Computed properties of TiVP (P-62m)

This crystal was built from NbVP (P-62m) by replacing Nb by Ti.

Our DFT code relaxed the cell in PBEsol, with our DFT code's soft PAW datasets, plane waves to 420 eV, Gaussian smearing of 0.1 eV. That geometry also served for the hybrid HSE06 (our DFT code). A copy was also relaxed with the machine-learned potential MACE-MPA-0 and r2SCAN (our DFT code).

Computing times, on virtual CPUs of a shared AMD EPYC server
Method | k-points | One run
PBEsol (our DFT code) | 6×6×10 | 27 s on 1 CPU
r2SCAN (our DFT code) | 6×6×10 | 43 s on 1 CPU
MGGAC (VASP) | 6×6×10 | not given
HSE06 (our DFT code) | 6×6×10 | 82 s on 6 CPUs
HISS (our DFT code) | 6×6×10 | 84 s on 6 CPUs
MACE-MPA-0 | n/a | under 1 s on 1 CPU
PBEsol+DMFT (w2dynamics) | 14×8×8 | not given
One run is the wall time to compute the 9-atom cell from scratch, at fixed geometry with those k-points, plus any analysis of its bands, orbitals and charges, which differs between methods. DMFT's k-points and times are for primitive cells, which can have fewer atoms, and one run covers its bands and all the iterations of its loop.

The formation energy's elemental references include orthorhombic P. HSE06 tends to make a metal's bands too wide and its moments too large, so a GGA is often nearer to measurement. The density of states is a broadened average over interpolated bands, and can be 20% or more from the value at the Fermi level itself.

The crystal is hexagonal (P-62m). Its primitive cell in POSCAR format:
TiVP
1.0
6.452 0 0
-3.226 5.5876 0
0 0 3.2867
P V Ti
3 3 3
Direct
0 0 0
0.3333 0.6667 0.5
0.6667 0.3333 0.5
0.745 0 0.5
0.255 0.255 0.5
0 0.745 0.5
0.4065 0 0
0.5935 0.5935 0
0 0.4065 0

Property | PBEsol | HSE06 | MACE-MPA-0 | r2SCAN
Formation energy (eV/atom) | −1.093 | n/a | −1.055 | −1.081
Volume per atom (Å³) | 13.17 | n/a | 13.50 | 13.45
Bulk modulus (GPa) | 200 | n/a | 211 | n/a
Density of states at E_F (states/eV per atom) | 1.25 | 0.89 | n/a | 1.26
Shear modulus (GPa) | 106 | n/a | 117 | n/a
Debye temperature from elasticity (K) | 618 | n/a | 652 | n/a
Highest phonon at Γ (cm⁻¹) | 479 | n/a | 469 | n/a

It has no band gap in PBEsol, and the states at the Fermi level are mainly V d and Ti d. It has none in HSE06 or HISS either. Dynamical mean-field theory (PBEsol+DMFT in w2dynamics; U = 3.7 eV and J = 0.57 eV on Ti d; U = 4.9 eV and J = 0.64 eV on V d; a static U of 2 eV on P p) describes the paramagnet at 600 K. Such results depend on U and J, and some true Mott insulators stay metals. The paramagnet is a Fermi liquid. It has a mass enhancement of 1.4 and no large unscreened d moment.

At 0 K, PBEsol finds no imaginary vibration in a supercell of 144 atoms.